Relaxed structures: Zr4CO

In Zr4CO, every Zr atom was replaced by Ti, Sn or Hf. Each began in the structure of Zr4CO, and the atoms and the lattice relaxed within its symmetry.

Zr4CO (P2/m), relaxed in BLYP (Quantum ESPRESSO):
{"group": "P2/m", "cell": {"a": 5.362, "b": 3.346, "c": 5.779, "beta": 90.21}, "sites": [["C", "1a", 0, 0, 0], ["O", "1f", 0, 0.5, 0.5], ["Zr", "2m", 0.2497, 0, 0.3244], ["Zr", "2n", 0.2473, 0.5, 0.8376]]}

Zr4CO (P2/m), relaxed in MS0 (VASP):
{"group": "P2/m", "cell": {"a": 5.298, "b": 3.311, "c": 5.694, "beta": 90.48}, "sites": [["C", "1a", 0, 0, 0], ["O", "1f", 0, 0.5, 0.5], ["Zr", "2m", 0.2461, 0, 0.6769], ["Zr", "2n", 0.2485, 0.5, 0.1644]]}

Zr4CO (P2/m), relaxed in HSEsol (our DFT code):
{"group": "P2/m", "cell": {"a": 5.248, "b": 3.298, "c": 5.615, "beta": 92.19}, "sites": [["C", "1a", 0, 0, 0], ["O", "1f", 0, 0.5, 0.5], ["Zr", "2m", 0.2418, 0, 0.6808], ["Zr", "2n", 0.2483, 0.5, 0.171]]}

Zr4CO (P2/m), relaxed in WC (SIESTA):
{"group": "P2/m", "cell": {"a": 5.259, "b": 3.284, "c": 5.661, "beta": 90.08}, "sites": [["C", "1a", 0, 0, 0], ["O", "1f", 0, 0.5, 0.5], ["Zr", "2m", 0.2459, 0, 0.6721], ["Zr", "2n", 0.2476, 0.5, 0.1643]]}

Ti4CO (P2/m), relaxed in PBEsol (our DFT code):
{"group": "P2/m", "cell": {"a": 4.778, "b": 2.974, "c": 5.196, "beta": 91.7}, "sites": [["C", "1a", 0, 0, 0], ["O", "1f", 0, 0.5, 0.5], ["Ti", "2m", 0.2517, 0, 0.3353], ["Ti", "2n", 0.25, 0.5, 0.8411]]}

Ti4CO (P2/m), relaxed in r2SCAN (our DFT code):
{"group": "P2/m", "cell": {"a": 4.819, "b": 3.003, "c": 5.217, "beta": 90.93}, "sites": [["C", "1a", 0, 0, 0], ["O", "1f", 0, 0.5, 0.5], ["Ti", "2m", 0.2552, 0, 0.3302], ["Ti", "2n", 0.2506, 0.5, 0.8384]]}

Ti4CO (P2/m), relaxed in MS0 (VASP):
{"group": "P2/m", "cell": {"a": 4.828, "b": 3.01, "c": 5.218, "beta": 90.38}, "sites": [["C", "1a", 0, 0, 0], ["O", "1f", 0, 0.5, 0.5], ["Ti", "2m", 0.2587, 0, 0.3274], ["Ti", "2n", 0.2544, 0.5, 0.837]]}

Ti4CO (P2/m), relaxed in HSEsol (our DFT code):
{"group": "P2/m", "cell": {"a": 4.76, "b": 2.965, "c": 5.147, "beta": 90.79}, "sites": [["C", "1a", 0, 0, 0], ["O", "1f", 0, 0.5, 0.5], ["Ti", "2m", 0.2569, 0, 0.3282], ["Ti", "2n", 0.2514, 0.5, 0.8375]]}

Ti4CO (P2/m), relaxed in HSE06 (our DFT code):
{"group": "P2/m", "cell": {"a": 4.795, "b": 2.986, "c": 5.183, "beta": 90.74}, "sites": [["C", "1a", 0, 0, 0], ["O", "1f", 0, 0.5, 0.5], ["Ti", "2m", 0.2579, 0, 0.327], ["Ti", "2n", 0.2511, 0.5, 0.8376]]}

Ti4CO (P2/m), relaxed in WC (SIESTA):
{"group": "P2/m", "cell": {"a": 4.786, "b": 2.992, "c": 5.198, "beta": 90.9}, "sites": [["C", "1a", 0, 0, 0], ["O", "1f", 0, 0.5, 0.5], ["Ti", "2m", 0.2524, 0, 0.3323], ["Ti", "2n", 0.2506, 0.5, 0.838]]}

Sn4CO (P2/m), unstable to distortion according to a learned potential, relaxed in r2SCAN (our DFT code):
{"group": "P2/m", "cell": {"a": 5.645, "b": 3.325, "c": 6.564, "beta": 93.61}, "sites": [["C", "1a", 0, 0, 0], ["O", "1e", 0.5, 0.5, 0], ["Sn", "2m", 0.2957, 0, 0.7529], ["Sn", "2n", 0.1883, 0.5, 0.2138]]}

Sn4CO (P2/m), unstable to distortion according to a learned potential, relaxed in MS0 (VASP):
{"group": "P2/m", "cell": {"a": 5.583, "b": 3.336, "c": 6.133, "beta": 94.82}, "sites": [["C", "1a", 0, 0, 0], ["O", "1e", 0.5, 0.5, 0], ["Sn", "2m", 0.2912, 0, 0.7235], ["Sn", "2n", 0.197, 0.5, 0.2232]]}

Sn4CO (P2/m), unstable to distortion according to a learned potential, relaxed in HSEsol (our DFT code):
{"group": "P2/m", "cell": {"a": 5.539, "b": 3.312, "c": 6.243, "beta": 91.18}, "sites": [["C", "1a", 0, 0, 0], ["O", "1e", 0.5, 0.5, 0], ["Sn", "2m", 0.3052, 0, 0.738], ["Sn", "2n", 0.181, 0.5, 0.2195]]}

Sn4CO (P2/m), unstable to distortion according to a learned potential, relaxed in HSE06 (our DFT code):
{"group": "P2/m", "cell": {"a": 5.597, "b": 3.346, "c": 6.343, "beta": 90.77}, "sites": [["C", "1a", 0, 0, 0], ["O", "1e", 0.5, 0.5, 0], ["Sn", "2m", 0.3049, 0, 0.7408], ["Sn", "2n", 0.1802, 0.5, 0.2171]]}

Sn4CO (P2/m), unstable to distortion according to a learned potential, relaxed in WC (SIESTA):
{"group": "P2/m", "cell": {"a": 5.713, "b": 3.38, "c": 6.121, "beta": 94.98}, "sites": [["C", "1a", 0, 0, 0], ["O", "1e", 0.5, 0.5, 0], ["Sn", "2m", 0.3025, 0, 0.7405], ["Sn", "2n", 0.1867, 0.5, 0.2339]]}

Hf4CO (P2/m), relaxed in BLYP (Quantum ESPRESSO):
{"group": "P2/m", "cell": {"a": 5.292, "b": 3.293, "c": 5.678, "beta": 90.28}, "sites": [["C", "1a", 0, 0, 0], ["Hf", "2m", 0.2603, 0, 0.3224], ["Hf", "2n", 0.2515, 0.5, 0.8381], ["O", "1f", 0, 0.5, 0.5]]}

Hf4CO (P2/m), relaxed in r2SCAN (our DFT code):
{"group": "P2/m", "cell": {"a": 5.216, "b": 3.249, "c": 5.596, "beta": 90.1}, "sites": [["C", "1a", 0, 0, 0], ["Hf", "2m", 0.2576, 0, 0.324], ["Hf", "2n", 0.2511, 0.5, 0.837], ["O", "1f", 0, 0.5, 0.5]]}

Hf4CO (P2/m), relaxed in MS0 (VASP):
{"group": "P2/m", "cell": {"a": 5.191, "b": 3.23, "c": 5.564, "beta": 90.07}, "sites": [["C", "1a", 0, 0, 0], ["Hf", "2m", 0.2564, 0, 0.3233], ["Hf", "2n", 0.2521, 0.5, 0.8379], ["O", "1f", 0, 0.5, 0.5]]}

Hf4CO (P2/m), relaxed in HSEsol (our DFT code):
{"group": "P2/m", "cell": {"a": 5.184, "b": 3.232, "c": 5.558, "beta": 90.14}, "sites": [["C", "1a", 0, 0, 0], ["Hf", "2m", 0.255, 0, 0.6762], ["Hf", "2n", 0.251, 0.5, 0.1638], ["O", "1f", 0, 0.5, 0.5]]}

Hf4CO (P2/m), relaxed in HSE06 (our DFT code):
{"group": "P2/m", "cell": {"a": 5.225, "b": 3.256, "c": 5.599, "beta": 90.07}, "sites": [["C", "1a", 0, 0, 0], ["Hf", "2m", 0.2571, 0, 0.6771], ["Hf", "2n", 0.2506, 0.5, 0.1636], ["O", "1f", 0, 0.5, 0.5]]}

Hf4CO (P2/m), relaxed in WC (SIESTA):
{"group": "P2/m", "cell": {"a": 5.183, "b": 3.229, "c": 5.565, "beta": 90.08}, "sites": [["C", "1a", 0, 0, 0], ["Hf", "2m", 0.2548, 0, 0.3261], ["Hf", "2n", 0.2509, 0.5, 0.8371], ["O", "1f", 0, 0.5, 0.5]]}

Ti4CO (P2/m), held on the lattice of Zr4CO, relaxed in PBEsol (our DFT code):
{"group": "P2/m", "cell": {"a": 5.249, "b": 3.295, "c": 5.625, "beta": 91.73}, "sites": [["C", "1a", 0, 0, 0], ["O", "1f", 0, 0.5, 0.5], ["Ti", "2m", 0.203, 0, 0.6803], ["Ti", "2n", 0.2175, 0.5, 0.1614]]}

Ti4CO (P2/m), held on the lattice of Zr4CO, relaxed in r2SCAN (our DFT code):
{"group": "P2/m", "cell": {"a": 5.303, "b": 3.315, "c": 5.695, "beta": 90.58}, "sites": [["C", "1a", 0, 0, 0], ["O", "1f", 0, 0.5, 0.5], ["Ti", "2m", 0.2037, 0, 0.6803], ["Ti", "2n", 0.2236, 0.5, 0.1527]]}

Ti4CO (P2/m), held on the lattice of Zr4CO, relaxed in MS0 (VASP):
{"group": "P2/m", "cell": {"a": 5.298, "b": 3.311, "c": 5.694, "beta": 90.46}, "sites": [["C", "1a", 0, 0, 0], ["O", "1f", 0, 0.5, 0.5], ["Ti", "2m", 0.2073, 0, 0.6801], ["Ti", "2n", 0.2384, 0.5, 0.1456]]}

Ti4CO (P2/m), held on the lattice of Zr4CO, relaxed in HSEsol (our DFT code):
{"group": "P2/m", "cell": {"a": 5.248, "b": 3.297, "c": 5.615, "beta": 92.18}, "sites": [["C", "1a", 0, 0, 0], ["O", "1f", 0, 0.5, 0.5], ["Ti", "2m", 0.2034, 0, 0.6855], ["Ti", "2n", 0.2184, 0.5, 0.1619]]}

Ti4CO (P2/m), held on the lattice of Zr4CO, relaxed in HSE06 (our DFT code):
{"group": "P2/m", "cell": {"a": 5.282, "b": 3.316, "c": 5.66, "beta": 91.73}, "sites": [["C", "1a", 0, 0, 0], ["O", "1f", 0, 0.5, 0.5], ["Ti", "2m", 0.2029, 0, 0.687], ["Ti", "2n", 0.2235, 0.5, 0.1545]]}

Ti4CO (P2/m), held on the lattice of Zr4CO, relaxed in WC (SIESTA):
{"group": "P2/m", "cell": {"a": 5.259, "b": 3.284, "c": 5.661, "beta": 90.06}, "sites": [["C", "1a", 0, 0, 0], ["O", "1f", 0, 0.5, 0.5], ["Ti", "2m", 0.2045, 0, 0.6754], ["Ti", "2n", 0.2216, 0.5, 0.1534]]}
